Relaxed structures: Li2GeWS6

In Li2GeWS6, every S atom was replaced by Se or Te. Each began in the structure of Li2GeWS6, and the atoms and the lattice relaxed within its symmetry.

Li2GeWSe6 (R3), held on the lattice of Li2GeWS6, relaxed in PBEsol (GPAW):
{"group": "R3", "cell": {"a": 6.153, "c": 17.298}, "sites": [["Ge", "3a", 0, 0, 0.322], ["Li", "3a", 0, 0, 0.1606], ["Li", "3a", 0, 0, 0.8481], ["Se", "9b", 0.0013, 0.3267, 0.4149], ["Se", "9b", 0.0302, 0.6774, 0.248], ["W", "3a", 0, 0, 0.6804]]}
